Relaxed structures: BaVF6

The amount of In in BaVF6 was varied, by putting it in place of one V atom in cells of 64 and 32 atoms. In each cell the atoms and the lattice relaxed.

BaVF6 (R-3m), spin-polarized, relaxed in r2SCAN:
{"group": "R-3m", "cell": {"a": 7.401, "c": 7.109}, "sites": [["Ba", "3a", 0, 0, 0], ["F", "18h", 0.1004, 0.5502, 0.319], ["V", "3b", 0, 0, 0.5]]}

BaVF6 (R-3m), spin-polarized, relaxed in r2SCANh:
{"group": "R-3m", "cell": {"a": 7.385, "c": 7.106}, "sites": [["Ba", "3a", 0, 0, 0], ["F", "18h", 0.1009, 0.5505, 0.3186], ["V", "3b", 0, 0, 0.5]]}

In substituting for V in BaVF6 (R-3m), 12.5% In, spin-polarized, relaxed in r2SCAN:
{"group": "R-3m", "cell": {"a": 14.83, "c": 14.397}, "sites": [["Ba", "6c", 0, 0, 0.2452], ["Ba", "18h", 0.004, 0.502, 0.7507], ["F", "18h", 0.0577, 0.1154, 0.5748], ["F", "18h", 0.0625, 0.125, 0.0913], ["F", "18h", 0.1077, 0.2154, 0.2652], ["F", "18h", 0.1084, 0.2169, 0.7623], ["F", "36i", 0.0528, 0.2784, 0.4121], ["F", "36i", 0.0529, 0.2784, 0.9117], ["In", "3a", 0, 0, 0], ["V", "3b", 0, 0, 0.5], ["V", "9d", 0, 0.5, 0.5], ["V", "9e", 0, 0.5, 0]]}

In substituting for V in BaVF6 (R-3m), 12.5% In, spin-polarized, relaxed in PBEsol:
{"group": "R-3m", "cell": {"a": 14.789, "c": 14.296}, "sites": [["Ba", "6c", 0, 0, 0.2451], ["Ba", "18h", 0.0042, 0.5021, 0.7508], ["F", "18h", 0.0579, 0.1158, 0.5753], ["F", "18h", 0.0628, 0.1256, 0.092], ["F", "18h", 0.1073, 0.2146, 0.2651], ["F", "18h", 0.1084, 0.2168, 0.7609], ["F", "36i", 0.0524, 0.278, 0.9118], ["F", "36i", 0.0528, 0.2789, 0.4126], ["In", "3a", 0, 0, 0], ["V", "3b", 0, 0, 0.5], ["V", "9d", 0, 0.5, 0.5], ["V", "9e", 0, 0.5, 0]]}

In substituting for V in BaVF6 (R-3m), 12.5% In, spin-polarized, relaxed in HSE06:
{"group": "R-3m", "cell": {"a": 14.937, "c": 14.595}, "sites": [["Ba", "6c", 0, 0, 0.2379], ["Ba", "18h", 0.0092, 0.5046, 0.7509], ["F", "18h", 0.0552, 0.1103, 0.5713], ["F", "18h", 0.0616, 0.1231, 0.0904], ["F", "18h", 0.1083, 0.2166, 0.2654], ["F", "18h", 0.1088, 0.2177, 0.764], ["F", "36i", 0.0533, 0.2769, 0.4112], ["F", "36i", 0.0542, 0.2789, 0.9122], ["In", "3a", 0, 0, 0], ["V", "3b", 0, 0, 0.5], ["V", "9d", 0, 0.5, 0.5], ["V", "9e", 0, 0.5, 0]]}

In substituting for V in BaVF6 (R-3m), 25% In, spin-polarized, relaxed in r2SCAN:
32
Lattice="-3.6591 6.3507 -0.0111 3.7092 6.3796 0.0069 -0.0067 4.2467 -9.6722" pbc="T T T"
F 0.302 7.079 -9.604
F -1.377 8.978 -9.606
Ba 0.014 4.295 -9.55
F 1.103 9.484 -9.525
V 0.001 8.507 -8.484
F -1.081 7.515 -7.453
F 1.378 8.052 -7.367
F -0.314 9.917 -7.366
F -2.448 11.654 -7.352
F 0.309 15.39 -7.356
F 2.176 11.191 -7.328
Ba -0.012 12.723 -7.255
In -0.011 4.25 -6.036
Ba 0.04 8.507 -4.82
F -0.283 5.84 -4.72
F 2.306 6.825 -4.693
F 2.477 9.575 -4.723
F -2.148 10.041 -4.747
F 0.343 11.313 -4.708
F -2.6 7.336 -4.628
V 0.027 12.724 -3.59
Ba -0.037 4.206 -2.522
F -2.302 5.875 -2.477
F 3.384 7.8 -2.458
F -1.075 11.746 -2.549
F -1.396 8.913 -2.279
F 1.098 9.469 -2.313
F 0.332 7.033 -2.216
V 0.017 8.493 -1.201
F -0.298 9.952 -0.187
F -1.063 7.517 -0.09
F 1.43 8.072 -0.124

In substituting for V in BaVF6 (R-3m), 25% In, spin-polarized, relaxed in PBEsol:
32
Lattice="-3.6768 6.3697 -0.0028 3.7238 6.3968 0.0094 -0.0003 4.2504 -9.6404" pbc="T T T"
F 0.186 7.078 -9.56
F -1.317 9.122 -9.554
Ba 0.03 4.295 -9.5
F 1.21 9.405 -9.47
V 0.016 8.525 -8.443
F -1.166 7.645 -7.41
F 1.339 7.937 -7.328
F -0.164 9.956 -7.32
F 2.249 11.333 -7.317
F -2.376 11.57 -7.326
F 0.189 15.419 -7.329
Ba -0.004 12.753 -7.225
In -0.008 4.257 -6.014
Ba 0.034 8.527 -4.796
F -0.159 5.861 -4.692
F 2.367 6.971 -4.687
F 2.408 9.709 -4.696
F -2.218 9.948 -4.704
F 0.197 11.323 -4.699
F -2.528 7.239 -4.623
V 0.016 12.755 -3.578
F -0.2 1.437 -2.468
Ba -0.044 4.22 -2.528
F 2.5 5.506 -2.544
F -2.372 5.764 -2.479
F 1.173 9.378 -2.31
F 0.181 7.027 -2.207
F -1.36 9.061 -2.246
V 0.017 8.516 -1.191
F -0.148 10.005 -0.174
F -1.14 7.654 -0.071
F 1.393 7.97 -0.136
